ZrV2CrC4 (R3m)

ZrV2CrC4 was derived from ZrNb2CrC4 (R3m; itself made from ZrNb3C4 by substitution) by replacing Nb by V.

Method
VASP relaxed the cell in r2SCAN, with PBE PAW potentials (C, V_sv, Cr, Zr_sv), a 520 eV cutoff, Gaussian smearing of 0.1 eV. A copy was also relaxed with PBEsol (VASP) and the machine-learned potential MACE-MPA-0.

Computing times, on virtual CPUs of a shared Intel Xeon server
Method | k-points | One run
r2SCAN (VASP) | 14×14×14 | not given
PBEsol (VASP) | 14×14×14 | not given
MACE-MPA-0 | n/a | under 1 s on 1 CPU
PBEsol+DMFT (w2dynamics) | 12×12×12 | 24 min on 8 CPUs
One run is the wall time to compute the 8-atom cell from scratch, at fixed geometry with those k-points, plus any analysis of its bands, orbitals and charges, which differs between methods. DMFT's k-points and times are for primitive cells, which can have fewer atoms, and one run covers its bands and all the iterations of its loop.

r2SCAN tends to overstate a metal's moments. The formation energy's elemental references include diamond-cubic C. The spins were started parallel, and another order may lie lower.

Structure
The crystal is trigonal (R3m). Its primitive cell in POSCAR format:
ZrV2CrC4
1.0
-3.0611 0 0
1.5306 -2.651 0
1.5306 0.8837 9.7789
C Cr Zr V
4 1 1 2
Direct
0.7636 0.3818 0.1453
0.2553 0.1277 0.383
0.2349 0.6174 0.8523
0.7453 0.8727 0.618
0.4921 0.2461 0.7382
0.9989 0.9994 0.9983
0 0.5 0.5
0.51 0.755 0.265

Properties
Property | Method and value
Formation energy (eV/atom) | r2SCAN gives −0.454, PBEsol gives −0.387, MACE-MPA-0 gives −0.342
Spin moment per atom (μB) | r2SCAN gives 0.26, PBEsol gives 0.13
Volume per atom (Å³) | r2SCAN gives 9.92, PBEsol gives 9.55, MACE-MPA-0 gives 9.70
Bulk modulus (GPa) | MACE-MPA-0 gives 306

It has no band gap in r2SCAN, and the states at the Fermi level are mainly V d and Cr d. Dynamical mean-field theory (PBEsol+DMFT in w2dynamics; U = 4.5 eV and J = 0.7 eV on Cr d; U = 4.9 eV and J = 0.64 eV on V d) describes the paramagnet at 600 K. Such results depend on U and J. The paramagnet is a metal whose quasiparticles are damped, so its mass enhancement is rough. It has a mass enhancement of 1.6 and unscreened d moments of up to 0.9 μB.

Stability
At 0 K, MACE-MPA-0 finds no imaginary vibration in a supercell of 32 atoms.